Relaxed structures: SnTe

In SnTe, one Sn atom in 16 was replaced by Al, Cu or Ga. All runs used one cell of 32 atoms, in which the atoms and the lattice relaxed.

Al substituting for Sn in SnTe (Fm-3m), 1 in 16, relaxed in PBEsol:
{"group": "Im-3m", "cell": {"a": 12.516}, "sites": [["Al", "2a", 0, 0, 0], ["Sn", "6b", 0, 0, 0.5], ["Sn", "24h", 0, 0.2492, 0.2492], ["Te", "8c", 0.25, 0.25, 0.25], ["Te", "12d", 0, 0.25, 0.5], ["Te", "12e", 0, 0, 0.2437]]}

Ga substituting for Sn in SnTe (Fm-3m), 1 in 16, relaxed in PBEsol:
{"group": "Im-3m", "cell": {"a": 12.525}, "sites": [["Ga", "2a", 0, 0, 0], ["Sn", "6b", 0, 0, 0.5], ["Sn", "24h", 0, 0.249, 0.249], ["Te", "8c", 0.25, 0.25, 0.25], ["Te", "12d", 0, 0.25, 0.5], ["Te", "12e", 0, 0, 0.2479]]}
